Relaxed structures: Rb4AuICl2

In Rb4AuICl2, a fraction x of the Rb atoms was replaced by K. Every composition used one cell of 8 atoms with 4 of these sites, and the atoms and the lattice relaxed.

Rb4AuICl2 (P2/m), relaxed in r2SCAN+SOC (our DFT code):
{"group": "P2/m", "cell": {"a": 8.41, "b": 4.856, "c": 8.524, "beta": 109.21}, "sites": [["Au", "1a", 0, 0, 0], ["Cl", "1f", 0, 0.5, 0.5], ["Cl", "1g", 0.5, 0, 0.5], ["I", "1e", 0.5, 0.5, 0], ["Rb", "2m", 0.2354, 0, 0.7249], ["Rb", "2n", 0.2505, 0.5, 0.2699]]}

Rb4AuICl2 (P2/m), relaxed in rev-vdW-DF2 (CP2K):
{"group": "P2/m", "cell": {"a": 8.403, "b": 4.857, "c": 8.527, "beta": 109.22}, "sites": [["Au", "1a", 0, 0, 0], ["Cl", "1f", 0, 0.5, 0.5], ["Cl", "1g", 0.5, 0, 0.5], ["I", "1e", 0.5, 0.5, 0], ["Rb", "2m", 0.2364, 0, 0.7249], ["Rb", "2n", 0.2517, 0.5, 0.2708]]}

KRb3AuICl2 (Pm), relaxed in PBEsol (our DFT code):
{"group": "Pm", "cell": {"a": 8.209, "b": 4.725, "c": 8.386, "beta": 109.39}, "sites": [["Au", "1a", 0.0046, 0, 0.9982], ["Cl", "1a", 0.4972, 0, 0.5036], ["Cl", "1b", 0.0073, 0.5, 0.5075], ["I", "1b", 0.4892, 0.5, 0.9912], ["K", "1a", 0.2367, 0, 0.7228], ["Rb", "1a", 0.7632, 0, 0.2727], ["Rb", "1b", 0.2509, 0.5, 0.2715], ["Rb", "1b", 0.7509, 0.5, 0.7324]]}

Rb2K2AuICl2 (P2/m), relaxed in PBEsol (our DFT code):
{"group": "P2/m", "cell": {"a": 8.108, "b": 4.711, "c": 8.277, "beta": 108.4}, "sites": [["Au", "1a", 0, 0, 0], ["Cl", "1f", 0, 0.5, 0.5], ["Cl", "1g", 0.5, 0, 0.5], ["I", "1e", 0.5, 0.5, 0], ["K", "2n", 0.2529, 0.5, 0.271], ["Rb", "2m", 0.2345, 0, 0.725]]}

Rb2K2AuICl2 (P2/m), relaxed in r2SCAN+SOC (our DFT code):
{"group": "P2/m", "cell": {"a": 8.214, "b": 4.774, "c": 8.338, "beta": 108.52}, "sites": [["Au", "1a", 0, 0, 0], ["Cl", "1f", 0, 0.5, 0.5], ["Cl", "1g", 0.5, 0, 0.5], ["I", "1e", 0.5, 0.5, 0], ["K", "2n", 0.2525, 0.5, 0.2709], ["Rb", "2m", 0.234, 0, 0.7245]]}

Rb2K2AuICl2 (P2/m), relaxed in rev-vdW-DF2 (CP2K):
{"group": "P2/m", "cell": {"a": 8.215, "b": 4.773, "c": 8.338, "beta": 108.59}, "sites": [["Au", "1a", 0, 0, 0], ["Cl", "1f", 0, 0.5, 0.5], ["Cl", "1g", 0.5, 0, 0.5], ["I", "1e", 0.5, 0.5, 0], ["K", "2n", 0.2534, 0.5, 0.2712], ["Rb", "2m", 0.2352, 0, 0.7242]]}

RbK3AuICl2 (Pm), relaxed in PBEsol (our DFT code):
{"group": "Pm", "cell": {"a": 8.012, "b": 4.64, "c": 8.199, "beta": 108.67}, "sites": [["Au", "1a", 0.9946, 0, 0.0021], ["Cl", "1a", 0.5031, 0, 0.4966], ["Cl", "1b", 0.9926, 0.5, 0.4923], ["I", "1b", 0.5115, 0.5, 0.0088], ["K", "1a", 0.7649, 0, 0.2781], ["K", "1b", 0.2511, 0.5, 0.2686], ["K", "1b", 0.7465, 0.5, 0.7263], ["Rb", "1a", 0.2356, 0, 0.7271]]}

K4AuICl2 (P2/m), relaxed in PBEsol (our DFT code):
{"group": "P2/m", "cell": {"a": 7.924, "b": 4.58, "c": 8.12, "beta": 109.03}, "sites": [["Au", "1a", 0, 0, 0], ["Cl", "1f", 0, 0.5, 0.5], ["Cl", "1g", 0.5, 0, 0.5], ["I", "1e", 0.5, 0.5, 0], ["K", "2m", 0.2361, 0, 0.724], ["K", "2n", 0.2517, 0.5, 0.2714]]}

K4AuICl2 (P2/m), relaxed in r2SCAN+SOC (our DFT code):
{"group": "P2/m", "cell": {"a": 8.017, "b": 4.633, "c": 8.166, "beta": 109.14}, "sites": [["Au", "1a", 0, 0, 0], ["Cl", "1f", 0, 0.5, 0.5], ["Cl", "1g", 0.5, 0, 0.5], ["I", "1e", 0.5, 0.5, 0], ["K", "2m", 0.2356, 0, 0.7238], ["K", "2n", 0.2514, 0.5, 0.2713]]}

K4AuICl2 (P2/m), relaxed in rev-vdW-DF2 (CP2K):
{"group": "P2/m", "cell": {"a": 8.012, "b": 4.632, "c": 8.147, "beta": 109.19}, "sites": [["Au", "1a", 0, 0, 0], ["Cl", "1f", 0, 0.5, 0.5], ["Cl", "1g", 0.5, 0, 0.5], ["I", "1e", 0.5, 0.5, 0], ["K", "2m", 0.2366, 0, 0.7239], ["K", "2n", 0.2524, 0.5, 0.272]]}
